Relaxed structures: KAg3ZrSe4

In KAg3ZrSe4, every Zr atom was replaced by Ti, Sn or Hf. Each began in the structure of KAg3ZrSe4, and the atoms and the lattice relaxed within its symmetry.

KAg3ZrSe4 (P-43m), relaxed in PBEsol+SOC (our DFT code):
{"group": "P-43m", "cell": {"a": 6.383}, "sites": [["Ag", "3c", 0, 0.5, 0.5], ["K", "1a", 0, 0, 0], ["Se", "4e", 0.2724, 0.2724, 0.2724], ["Zr", "1b", 0.5, 0.5, 0.5]]}

KAg3ZrSe4 (P-43m), relaxed in GAM (VASP):
{"group": "P-43m", "cell": {"a": 6.681}, "sites": [["Ag", "3c", 0, 0.5, 0.5], ["K", "1a", 0, 0, 0], ["Se", "4e", 0.2789, 0.2789, 0.2789], ["Zr", "1b", 0.5, 0.5, 0.5]]}

KAg3TiSe4 (P-43m), relaxed in PBEsol (VASP):
{"group": "P-43m", "cell": {"a": 6.298}, "sites": [["Ag", "3c", 0, 0.5, 0.5], ["K", "1a", 0, 0, 0], ["Se", "4e", 0.2792, 0.2792, 0.2792], ["Ti", "1b", 0.5, 0.5, 0.5]]}

KAg3TiSe4 (P-43m), relaxed in PBEsol+SOC (our DFT code):
{"group": "P-43m", "cell": {"a": 6.293}, "sites": [["Ag", "3c", 0, 0.5, 0.5], ["K", "1a", 0, 0, 0], ["Se", "4e", 0.2791, 0.2791, 0.2791], ["Ti", "1b", 0.5, 0.5, 0.5]]}

KAg3TiSe4 (P-43m), relaxed in GAM (VASP):
{"group": "P-43m", "cell": {"a": 6.601}, "sites": [["Ag", "3c", 0, 0.5, 0.5], ["K", "1a", 0, 0, 0], ["Se", "4e", 0.2862, 0.2862, 0.2862], ["Ti", "1b", 0.5, 0.5, 0.5]]}

KAg3TiSe4 (P-43m), relaxed in r2SCAN+D3(BJ)-ATM (our DFT code):
{"group": "P-43m", "cell": {"a": 6.354}, "sites": [["Ag", "3c", 0, 0.5, 0.5], ["K", "1a", 0, 0, 0], ["Se", "4e", 0.2804, 0.2804, 0.2804], ["Ti", "1b", 0.5, 0.5, 0.5]]}

KAg3SnSe4 (P-43m), unstable to distortion according to a learned potential, relaxed in PBEsol (VASP):
{"group": "P-43m", "cell": {"a": 6.515}, "sites": [["Ag", "3c", 0, 0.5, 0.5], ["K", "1a", 0, 0, 0], ["Se", "4e", 0.2763, 0.2763, 0.2763], ["Sn", "1b", 0.5, 0.5, 0.5]]}

KAg3SnSe4 (P-43m), unstable to distortion according to a learned potential, relaxed in PBEsol+SOC (our DFT code):
{"group": "P-43m", "cell": {"a": 6.51}, "sites": [["Ag", "3c", 0, 0.5, 0.5], ["K", "1a", 0, 0, 0], ["Se", "4e", 0.2761, 0.2761, 0.2761], ["Sn", "1b", 0.5, 0.5, 0.5]]}

KAg3SnSe4 (P-43m), unstable to distortion according to a learned potential, relaxed in GAM (VASP):
{"group": "P-43m", "cell": {"a": 6.848}, "sites": [["Ag", "3c", 0, 0.5, 0.5], ["K", "1a", 0, 0, 0], ["Se", "4e", 0.2837, 0.2837, 0.2837], ["Sn", "1b", 0.5, 0.5, 0.5]]}

KAg3SnSe4 (P-43m), unstable to distortion according to a learned potential, relaxed in r2SCAN+D3(BJ)-ATM (our DFT code):
{"group": "P-43m", "cell": {"a": 6.564}, "sites": [["Ag", "3c", 0, 0.5, 0.5], ["K", "1a", 0, 0, 0], ["Se", "4e", 0.2776, 0.2776, 0.2776], ["Sn", "1b", 0.5, 0.5, 0.5]]}

KAg3HfSe4 (P-43m), relaxed in PBEsol (VASP):
{"group": "P-43m", "cell": {"a": 6.382}, "sites": [["Ag", "3c", 0, 0.5, 0.5], ["Hf", "1b", 0.5, 0.5, 0.5], ["K", "1a", 0, 0, 0], ["Se", "4e", 0.2738, 0.2738, 0.2738]]}

KAg3HfSe4 (P-43m), relaxed in PBEsol+SOC (our DFT code):
{"group": "P-43m", "cell": {"a": 6.378}, "sites": [["Ag", "3c", 0, 0.5, 0.5], ["Hf", "1b", 0.5, 0.5, 0.5], ["K", "1a", 0, 0, 0], ["Se", "4e", 0.2737, 0.2737, 0.2737]]}

KAg3HfSe4 (P-43m), relaxed in GAM (VASP):
{"group": "P-43m", "cell": {"a": 6.675}, "sites": [["Ag", "3c", 0, 0.5, 0.5], ["Hf", "1b", 0.5, 0.5, 0.5], ["K", "1a", 0, 0, 0], ["Se", "4e", 0.2807, 0.2807, 0.2807]]}

KAg3HfSe4 (P-43m), relaxed in r2SCAN+D3(BJ)-ATM (our DFT code):
{"group": "P-43m", "cell": {"a": 6.439}, "sites": [["Ag", "3c", 0, 0.5, 0.5], ["Hf", "1b", 0.5, 0.5, 0.5], ["K", "1a", 0, 0, 0], ["Se", "4e", 0.2749, 0.2749, 0.2749]]}
